Computed properties of MnFePtPd (P4mm)

The starting structure is that of PtMn (P4/mmm), with 1/2 of the Pt replaced by Pd and 1/2 of the Mn replaced by Fe in one ordered arrangement.

VASP relaxed the cell in PBEsol, with PBE PAW potentials (Mn_pv, Fe, Pd, Pt), a 500 eV cutoff, Gaussian smearing of 0.1 eV. That geometry also served for r2SCAN (VASP). A copy was also relaxed with the machine-learned potential PET-OMat-S.

Computing times, on virtual CPUs of a shared server
Method | k-points | One run
PBEsol (VASP) | 10×10×5 | 3 min on 6 CPUs
r2SCAN (VASP) | 10×10×5 | 12 min on 4 CPUs
PET-OMat-S | n/a | under 1 s on 1 CPU
One run is the wall time to compute the 8-atom cell from scratch, at fixed geometry with those k-points, plus any analysis of its bands, orbitals and charges, which differs between methods.

The density of states is a broadened average over interpolated bands, and can be 20% or more from the value at the Fermi level itself. The formation energy's elemental references include antiferromagnetic fcc Mn. Bulk MnFePtPd was computed with one antiparallel order, which can lower its symmetry. At its relaxed geometry under PBEsol, the parallel order ends about 160 meV per magnetic atom higher, and no other order was tried.

The crystal is tetragonal (P4mm). Its 8-atom cell in fractional coordinates:
a, b, c = 3.853, 3.853, 7.302 Å; α, β, γ = 90°, 90°, 90°
Mn 0 0 0.5
Mn 0.5 0.5 0.5
Fe 0 0 0
Fe 0.5 0.5 0
Pd 0.5 0 0.756
Pd 0 0.5 0.756
Pt 0.5 0 0.244
Pt 0 0.5 0.244

At 0 K, PET-OMat-S finds no imaginary vibration in a supercell of 32 atoms.

Formation energy (eV/atom): PBEsol gives −0.191, PET-OMat-S gives −0.199
Volume per atom (Å³): PBEsol gives 13.55, PET-OMat-S gives 14.46
Bulk modulus (GPa): PET-OMat-S gives 153
Density of states within 0.4 eV of E_F (states/eV per atom): PBEsol gives 0.79, r2SCAN gives 0.54

It has no band gap in PBEsol.